Relaxed structures: TiNbAlC

Biaxial strain was applied to TiNbAlC in the (0001) plane. Positive strain is tensile. The atoms and the rest of the lattice relaxed, so that the only stress is the imposed one.

TiNbAlC (P-6m2), relaxed in LDA (VASP):
{"group": "P-6m2", "cell": {"a": 3.036, "c": 13.691}, "sites": [["Al", "1d", "1/3", "2/3", 0.5], ["Al", "1e", "2/3", "1/3", 0], ["C", "2g", 0, 0, 0.2562], ["Nb", "2h", "1/3", "2/3", 0.1633], ["Ti", "2i", "2/3", "1/3", 0.3376]]}

TiNbAlC (P-6m2), relaxed in rev-vdW-DF2 (CP2K):
{"group": "P-6m2", "cell": {"a": 3.072, "c": 13.85}, "sites": [["Al", "1d", "1/3", "2/3", 0.5], ["Al", "1e", "2/3", "1/3", 0], ["C", "2g", 0, 0, 0.2563], ["Nb", "2h", "1/3", "2/3", 0.1631], ["Ti", "2i", "2/3", "1/3", 0.3376]]}

TiNbAlC (P-6m2), -0.8% biaxial strain in the (0001) plane, relaxed in r2SCAN (VASP):
{"group": "P-6m2", "cell": {"a": 3.044, "c": 13.942}, "sites": [["Al", "1d", "1/3", "2/3", 0.5], ["Al", "1e", "2/3", "1/3", 0], ["C", "2g", 0, 0, 0.256], ["Nb", "2h", "1/3", "2/3", 0.1626], ["Ti", "2i", "2/3", "1/3", 0.3377]]}

TiNbAlC (P-6m2), -0.8% biaxial strain in the (0001) plane, relaxed in PBEsol (GPAW):
{"group": "P-6m2", "cell": {"a": 3.027, "c": 13.87}, "sites": [["Al", "1d", "1/3", "2/3", 0.5], ["Al", "1e", "2/3", "1/3", 0], ["C", "2g", 0, 0, 0.2554], ["Nb", "2h", "1/3", "2/3", 0.1631], ["Ti", "2i", "2/3", "1/3", 0.3373]]}

TiNbAlC (P-6m2), -0.8% biaxial strain in the (0001) plane, relaxed in LDA (VASP):
{"group": "P-6m2", "cell": {"a": 3.012, "c": 13.765}, "sites": [["Al", "1d", "1/3", "2/3", 0.5], ["Al", "1e", "2/3", "1/3", 0], ["C", "2g", 0, 0, 0.2564], ["Nb", "2h", "1/3", "2/3", 0.1633], ["Ti", "2i", "2/3", "1/3", 0.3378]]}

TiNbAlC (P-6m2), -0.8% biaxial strain in the (0001) plane, relaxed in rev-vdW-DF2 (CP2K):
{"group": "P-6m2", "cell": {"a": 3.047, "c": 13.924}, "sites": [["Al", "1d", "1/3", "2/3", 0.5], ["Al", "1e", "2/3", "1/3", 0], ["C", "2g", 0, 0, 0.2565], ["Nb", "2h", "1/3", "2/3", 0.1632], ["Ti", "2i", "2/3", "1/3", 0.3378]]}

TiNbAlC (P-6m2), +0.8% biaxial strain in the (0001) plane, relaxed in r2SCAN (VASP):
{"group": "P-6m2", "cell": {"a": 3.093, "c": 13.799}, "sites": [["Al", "1d", "1/3", "2/3", 0.5], ["Al", "1e", "2/3", "1/3", 0], ["C", "2g", 0, 0, 0.2556], ["Nb", "2h", "1/3", "2/3", 0.1625], ["Ti", "2i", "2/3", "1/3", 0.3374]]}

TiNbAlC (P-6m2), +0.8% biaxial strain in the (0001) plane, relaxed in PBEsol (GPAW):
{"group": "P-6m2", "cell": {"a": 3.076, "c": 13.725}, "sites": [["Al", "1d", "1/3", "2/3", 0.5], ["Al", "1e", "2/3", "1/3", 0], ["C", "2g", 0, 0, 0.2551], ["Nb", "2h", "1/3", "2/3", 0.1631], ["Ti", "2i", "2/3", "1/3", 0.3369]]}

TiNbAlC (P-6m2), +0.8% biaxial strain in the (0001) plane, relaxed in LDA (VASP):
{"group": "P-6m2", "cell": {"a": 3.06, "c": 13.615}, "sites": [["Al", "1d", "1/3", "2/3", 0.5], ["Al", "1e", "2/3", "1/3", 0], ["C", "2g", 0, 0, 0.256], ["Nb", "2h", "1/3", "2/3", 0.1632], ["Ti", "2i", "2/3", "1/3", 0.3375]]}

TiNbAlC (P-6m2), +0.8% biaxial strain in the (0001) plane, relaxed in rev-vdW-DF2 (CP2K):
{"group": "P-6m2", "cell": {"a": 3.096, "c": 13.775}, "sites": [["Al", "1d", "1/3", "2/3", 0.5], ["Al", "1e", "2/3", "1/3", 0], ["C", "2g", 0, 0, 0.256], ["Nb", "2h", "1/3", "2/3", 0.1631], ["Ti", "2i", "2/3", "1/3", 0.3374]]}

TiNbAlC (P-6m2), +1.6% biaxial strain in the (0001) plane, relaxed in r2SCAN (VASP):
{"group": "P-6m2", "cell": {"a": 3.118, "c": 13.723}, "sites": [["Al", "1d", "1/3", "2/3", 0.5], ["Al", "1e", "2/3", "1/3", 0], ["C", "2g", 0, 0, 0.2553], ["Nb", "2h", "1/3", "2/3", 0.1625], ["Ti", "2i", "2/3", "1/3", 0.3373]]}

TiNbAlC (P-6m2), +1.6% biaxial strain in the (0001) plane, relaxed in PBEsol (GPAW):
{"group": "P-6m2", "cell": {"a": 3.1, "c": 13.648}, "sites": [["Al", "1d", "1/3", "2/3", 0.5], ["Al", "1e", "2/3", "1/3", 0], ["C", "2g", 0, 0, 0.2548], ["Nb", "2h", "1/3", "2/3", 0.163], ["Ti", "2i", "2/3", "1/3", 0.3367]]}

TiNbAlC (P-6m2), +1.6% biaxial strain in the (0001) plane, relaxed in LDA (VASP):
{"group": "P-6m2", "cell": {"a": 3.084, "c": 13.534}, "sites": [["Al", "1d", "1/3", "2/3", 0.5], ["Al", "1e", "2/3", "1/3", 0], ["C", "2g", 0, 0, 0.2558], ["Nb", "2h", "1/3", "2/3", 0.1633], ["Ti", "2i", "2/3", "1/3", 0.3374]]}

TiNbAlC (P-6m2), +1.6% biaxial strain in the (0001) plane, relaxed in rev-vdW-DF2 (CP2K):
{"group": "P-6m2", "cell": {"a": 3.121, "c": 13.696}, "sites": [["Al", "1d", "1/3", "2/3", 0.5], ["Al", "1e", "2/3", "1/3", 0], ["C", "2g", 0, 0, 0.2558], ["Nb", "2h", "1/3", "2/3", 0.1631], ["Ti", "2i", "2/3", "1/3", 0.3372]]}

TiNbAlC (P-6m2), +1.6% biaxial strain in the (0001) plane, other dimensions held, relaxed in r2SCAN (VASP):
{"group": "P-6m2", "cell": {"a": 3.118, "c": 13.871}, "sites": [["Al", "1d", "1/3", "2/3", 0.5], ["Al", "1e", "2/3", "1/3", 0], ["C", "2g", 0, 0, 0.2551], ["Nb", "2h", "1/3", "2/3", 0.1627], ["Ti", "2i", "2/3", "1/3", 0.3365]]}

TiNbAlC (P-6m2), +1.6% biaxial strain in the (0001) plane, other dimensions held, relaxed in PBEsol (GPAW):
{"group": "P-6m2", "cell": {"a": 3.1, "c": 13.798}, "sites": [["Al", "1d", "1/3", "2/3", 0.5], ["Al", "1e", "2/3", "1/3", 0], ["C", "2g", 0, 0, 0.2546], ["Nb", "2h", "1/3", "2/3", 0.1633], ["Ti", "2i", "2/3", "1/3", 0.336]]}

TiNbAlC (P-6m2), +1.6% biaxial strain in the (0001) plane, other dimensions held, relaxed in LDA (VASP):
{"group": "P-6m2", "cell": {"a": 3.084, "c": 13.692}, "sites": [["Al", "1d", "1/3", "2/3", 0.5], ["Al", "1e", "2/3", "1/3", 0], ["C", "2g", 0, 0, 0.2555], ["Nb", "2h", "1/3", "2/3", 0.1635], ["Ti", "2i", "2/3", "1/3", 0.3365]]}

TiNbAlC (P-6m2), +1.6% biaxial strain in the (0001) plane, other dimensions held, relaxed in rev-vdW-DF2 (CP2K):
{"group": "P-6m2", "cell": {"a": 3.121, "c": 13.85}, "sites": [["Al", "1d", "1/3", "2/3", 0.5], ["Al", "1e", "2/3", "1/3", 0], ["C", "2g", 0, 0, 0.2555], ["Nb", "2h", "1/3", "2/3", 0.1634], ["Ti", "2i", "2/3", "1/3", 0.3365]]}
